Relaxed structures: CdInAlO4

One point defect at a time was put into CdInAlO4: Cd vacancy; In vacancy; Cd-on-In antisite. The perfect cell has 28 atoms. Its lattice was held, and the atoms relaxed.

A neutral Cd vacancy in CdInAlO4 (Imma), 28-atom cell, spin-polarized, relaxed in PBE (VASP):
27
Lattice="0 6.0948 0 6.4337 0 0 0 0 -8.9768" pbc="T T T"
O 1.294 4.571 -8.949
O 5.14 4.571 -8.949
Cd 3.217 1.524 -7.849
O 0 3.153 -7.073
O 0 5.989 -7.073
In 1.591 4.571 -6.725
In 4.842 4.571 -6.725
O 3.217 3.174 -6.428
O 3.217 5.969 -6.428
Al 3.217 3.108 -4.49
O 1.923 4.571 -4.523
O 4.511 4.571 -4.523
Al 3.217 6.034 -4.49
O 2.082 1.524 -4.428
O 4.352 1.524 -4.428
Cd 0 4.571 -3.433
O 3.217 0.069 -2.528
O 3.217 2.979 -2.528
In 1.62 1.524 -2.245
In 4.814 1.524 -2.245
O 0 0.1 -1.955
O 0 2.947 -1.955
Cd 3.217 4.571 -1.039
O 1.303 1.524 -0.054
O 5.131 1.524 -0.054
Al 0 0.005 -0.009
Al 0 3.042 -0.009

A neutral In vacancy in CdInAlO4 (Imma), 28-atom cell, spin-polarized, relaxed in PBE (VASP):
{"group": "P2/m", "cell": {"a": 6.434, "b": 6.095, "c": 8.977, "beta": 90.0}, "sites": [["Al", "4o", 0.2568, 0.2479, 0.2484], ["Cd", "2m", 0.2396, 0, 0.8624], ["Cd", "2n", 0.2304, 0.5, 0.6223], ["In", "1b", 0, 0.5, 0], ["In", "1e", 0.5, 0.5, 0], ["In", "1g", 0.5, 0, 0.5], ["O", "2m", 0.0703, 0, 0.2417], ["O", "2m", 0.463, 0, 0.2528], ["O", "2n", 0.0534, 0.5, 0.2419], ["O", "2n", 0.4621, 0.5, 0.2422], ["O", "4o", 0.2509, 0.2637, 0.0319], ["O", "4o", 0.2648, 0.2437, 0.4557]]}

A neutral Cd-on-In antisite in CdInAlO4 (Imma), 28-atom cell, spin-polarized, relaxed in PBE (VASP):
{"group": "P2/m", "cell": {"a": 6.434, "b": 6.095, "c": 8.977, "beta": 90.0}, "sites": [["Al", "4o", 0.254, 0.2499, 0.2488], ["Cd", "1c", 0, 0, 0.5], ["Cd", "2m", 0.2468, 0, 0.8686], ["Cd", "2n", 0.2456, 0.5, 0.6288], ["In", "1b", 0, 0.5, 0], ["In", "1e", 0.5, 0.5, 0], ["In", "1g", 0.5, 0, 0.5], ["O", "2m", 0.0574, 0, 0.2482], ["O", "2m", 0.4566, 0, 0.2536], ["O", "2n", 0.05, 0.5, 0.2438], ["O", "2n", 0.4558, 0.5, 0.2426], ["O", "4o", 0.2504, 0.2651, 0.0334], ["O", "4o", 0.259, 0.2404, 0.4612]]}
